Relaxed structures: SnGe3C2

In SnGe3C2, every Sn atom was replaced by Cd or Pb. Each began in the structure of SnGe3C2, and the atoms and the lattice relaxed within its symmetry.

SnGe3C2 (P3m1), relaxed in PBEsol (GPAW):
{"group": "P3m1", "cell": {"a": 3.595, "c": 9.052}, "sites": [["C", "1b", "1/3", "2/3", 0.2401], ["C", "1c", "2/3", "1/3", 0.6827], ["Ge", "1a", 0, 0, 0.3053], ["Ge", "1b", "1/3", "2/3", 0.0201], ["Ge", "1c", "2/3", "1/3", 0.9016], ["Sn", "1a", 0, 0, 0.6003]]}

CdGe3C2 (P3m1), relaxed in PBEsol (GPAW):
{"group": "P3m1", "cell": {"a": 3.463, "c": 9.545}, "sites": [["C", "1b", "1/3", "2/3", 0.2369], ["C", "1c", "2/3", "1/3", 0.6925], ["Cd", "1a", 0, 0, 0.5877], ["Ge", "1a", 0, 0, 0.3124], ["Ge", "1b", "1/3", "2/3", 0.0339], ["Ge", "1c", "2/3", "1/3", 0.8866]]}

PbGe3C2 (P3m1), relaxed in PBEsol (GPAW):
{"group": "P3m1", "cell": {"a": 3.656, "c": 9.186}, "sites": [["C", "1b", "1/3", "2/3", 0.2371], ["C", "1c", "2/3", "1/3", 0.6918], ["Ge", "1a", 0, 0, 0.2987], ["Ge", "1b", "1/3", "2/3", 0.0199], ["Ge", "1c", "2/3", "1/3", 0.9045], ["Pb", "1a", 0, 0, 0.598]]}

PbGe3C2 (P3m1), held on the lattice of SnGe3C2, relaxed in r2SCAN (VASP):
{"group": "P3m1", "cell": {"a": 3.611, "c": 9.035}, "sites": [["C", "1b", "1/3", "2/3", 0.2369], ["C", "1c", "2/3", "1/3", 0.6926], ["Ge", "1a", 0, 0, 0.2988], ["Ge", "1b", "1/3", "2/3", 0.0185], ["Ge", "1c", "2/3", "1/3", 0.906], ["Pb", "1a", 0, 0, 0.5973]]}

PbGe3C2 (P3m1), held on the lattice of SnGe3C2, relaxed in PBEsol (GPAW):
{"group": "P3m1", "cell": {"a": 3.595, "c": 9.052}, "sites": [["C", "1b", "1/3", "2/3", 0.2394], ["C", "1c", "2/3", "1/3", 0.6904], ["Ge", "1a", 0, 0, 0.2993], ["Ge", "1b", "1/3", "2/3", 0.0209], ["Ge", "1c", "2/3", "1/3", 0.9041], ["Pb", "1a", 0, 0, 0.5959]]}
